Trigonal Pt3SiGe4 from first principles

This crystal was built from Sn3SiGe4 (R3m; itself made from Ge by substitution) by replacing Sn by Pt.

How was it computed?
The geometry is from r2SCAN (our DFT code, 500 eV cutoff) under symmetry constraints. Values from the hybrid HSE06 (our DFT code) and the machine-learned potential PET-OMAD-S follow a separate relaxation.

Computing times, on virtual CPUs of a shared AMD EPYC server
Method | k-points | One run
r2SCAN (our DFT code) | 10×10×10 | 3.3 min on 1 CPU
r2SCAN+SOC (our DFT code) | 10×10×10 | 2.3 min on 4 CPUs
HLE17 (VASP) | 10×10×10 | not given
HSE06 (our DFT code) | 8×8×8 | 75 s on 12 CPUs
PET-OMAD-S | n/a | under 1 s on 1 CPU
One run is the wall time to compute the 8-atom cell from scratch, at fixed geometry with those k-points, plus any analysis of its bands, orbitals and charges, which differs between methods.

An atom moved by 1.4 Å as the cell relaxed, so its bonds may not be those that it was built with. The cell's proportions changed by 31% as it relaxed. A machine-learned potential finds that this structure, once disturbed, distorts and gains at least 21 meV per atom. HSE06 tends to make a metal's bands too wide and its moments too large, so a GGA is often nearer to measurement. The density of states is a broadened average over interpolated bands, and can be 20% or more from the value at the Fermi level itself.

Where are the atoms?
data_Pt3SiGe4
_symmetry_space_group_name_H-M 'R3m'
_symmetry_Int_Tables_number 160
_cell_length_a 4.107
_cell_length_b 4.107
_cell_length_c 31.972
_cell_angle_alpha 90
_cell_angle_beta 90
_cell_angle_gamma 120
loop_
_atom_site_label
_atom_site_fract_x
_atom_site_fract_y
_atom_site_fract_z
Si1 0 0 0.7522
Ge1 0 0 0.9785
Ge2 0 0 0.6761
Ge3 0 0 0.4415
Ge4 0 0 0.2013
Pt1 0 0 0.5176
Pt2 0 0 0.2825
Pt3 0 0 0.9003

What does the calculation predict?
Property | Method and value
Formation energy (eV/atom) | r2SCAN gives −0.058, HSE06 gives −0.111, PET-OMAD-S gives −0.079
Volume per atom (Å³) | r2SCAN gives 19.46, HSE06 gives 19.36, PET-OMAD-S gives 19.19
Density of states at E_F (states/eV per atom) | r2SCAN gives 0.38, HSE06 gives 0.30
Highest phonon at Γ (cm⁻¹) | r2SCAN gives 346, PET-OMAD-S gives 334

It has no band gap in r2SCAN, and the states at the Fermi level are mainly Ge p and Pt d. It has none in HSE06 either.

What is known of its stability?
At 0 K, r2SCAN finds no imaginary vibration at the zone centre, though PET-OMAD-S finds it unstable against strain.